Relaxed structures: Yb5Ag3

In Yb5Ag3, one Yb atom in 20 (9-fold site) was replaced by Ca, Y or Hf. All runs used one cell of 32 atoms, in which the atoms and the lattice relaxed.

Yb5Ag3 (Fmmm), relaxed in PBEsol:
{"group": "Fmmm", "cell": {"a": 10.852, "b": 10.867, "c": 14.182}, "sites": [["Ag", "8f", 0.25, 0.25, 0.25], ["Ag", "8g", 0.1283, 0, 0.5], ["Ag", "8h", 0, 0.1281, 0], ["Yb", "8e", 0.25, 0.25, 0], ["Yb", "16m", 0, 0.1668, 0.3531], ["Yb", "16n", 0.1669, 0, 0.147]]}

Ca substituting for Yb (9-fold site) in Yb5Ag3 (Fmmm), 1 in 20, relaxed in PBEsol:
32
Lattice="-3.8438 3.8441 7.1059 3.8441 -3.8438 7.1059 7.6876 7.6876 0.0003" pbc="T T T"
Yb 7.687 7.686 0.013
Yb 2.57 1.281 2.086
Yb 5.13 6.404 2.083
Ag -0.001 0.003 3.541
Ag 3.867 3.83 3.591
Yb 2.558 -1.286 5.019
Yb 5.121 1.277 5.018
Yb 1.279 2.539 5.028
Yb 6.41 5.138 5.014
Yb 2.577 6.421 5.03
Yb 5.132 8.976 5.024
Ag 4.823 -0.993 7.103
Ag 2.851 0.979 7.103
Ag -0.985 2.859 7.11
Ag 6.708 2.864 7.087
Yb 3.844 3.846 7.075
Ag 0.986 4.83 7.092
Ag 8.674 4.83 7.102
Ag 4.831 6.704 7.11
Yb 7.686 7.687 7.118
Ag 2.86 8.675 7.11
Yb 2.546 -1.298 9.188
Ca 5.127 1.283 9.208
Yb 1.281 2.57 9.191
Yb 6.404 5.13 9.189
Yb 2.556 6.4 9.19
Yb 5.128 8.972 9.192
Ag 0.003 -0.001 10.647
Ag 3.83 3.867 10.696
Yb 2.539 1.279 12.134
Yb 5.138 6.41 12.12
Yb 3.846 3.844 14.181

Y substituting for Yb (9-fold site) in Yb5Ag3 (Fmmm), 1 in 20, relaxed in PBEsol:
32
Lattice="-3.8401 3.8347 7.0761 3.8347 -3.8401 7.0761 7.6865 7.6865 -0.0055" pbc="T T T"
Yb 0 0.003 0.002
Yb 2.555 1.29 2.083
Yb 5.117 6.398 2.075
Ag 3.818 3.86 3.515
Ag 7.681 7.681 3.531
Yb 2.559 -1.278 5
Yb 5.122 1.284 5.003
Yb 1.273 2.57 4.982
Yb 6.397 5.122 4.992
Yb 2.56 6.397 4.995
Yb 5.126 8.964 4.995
Ag 4.83 -0.981 7.074
Yb 0 -0.002 7.078
Ag 2.857 0.993 7.074
Ag -0.985 2.853 7.08
Ag 6.692 2.855 7.085
Yb 3.837 3.845 7.076
Ag 0.981 4.819 7.087
Ag 8.664 4.826 7.068
Ag 4.83 6.7 7.078
Yb 0.008 7.675 7.076
Ag 2.863 8.667 7.078
Y 5.12 1.283 9.138
Yb 2.562 -1.275 9.157
Yb 1.287 2.553 9.16
Yb 6.395 5.114 9.151
Yb 2.563 6.4 9.163
Yb 5.126 8.963 9.154
Ag 3.858 3.816 10.591
Ag 7.678 7.678 10.608
Yb 2.567 1.27 12.058
Yb 5.12 6.395 12.068

Hf substituting for Yb (9-fold site) in Yb5Ag3 (Fmmm), 1 in 20, relaxed in PBEsol:
32
Lattice="-3.84 3.8213 6.9948 3.8213 -3.84 6.9948 7.6585 7.6585 -0.0192" pbc="T T T"
Yb 3.81 3.834 0.088
Yb 2.531 1.273 2.063
Yb 5.117 6.39 2.058
Ag 3.718 3.886 3.358
Ag 7.656 7.646 3.502
Yb 2.566 -1.265 4.949
Yb 5.117 1.287 4.947
Yb 1.28 2.627 4.877
Yb 6.351 5.047 4.94
Yb 2.491 6.321 4.854
Yb 5.082 8.912 4.903
Ag 4.832 -0.96 7.017
Yb 0 0 6.954
Ag 2.871 1.002 7.017
Ag -0.986 2.845 6.971
Ag 0.978 4.808 7.035
Ag 8.628 4.797 6.988
Ag 4.79 6.659 6.966
Ag 2.828 8.62 6.966
Ag 6.633 2.802 7.112
Yb 3.824 3.801 7.083
Hf 5.067 1.237 8.992
Yb 5.093 8.924 9.035
Yb 2.601 -1.23 9.068
Yb 1.263 2.521 9.058
Yb 6.381 5.108 9.053
Yb 2.556 6.386 9.066
Ag 3.877 3.708 10.352
Ag 7.637 7.647 10.497
Yb 2.617 1.271 11.871
Yb 5.038 6.342 11.935
Yb -0.009 -0.01 13.949
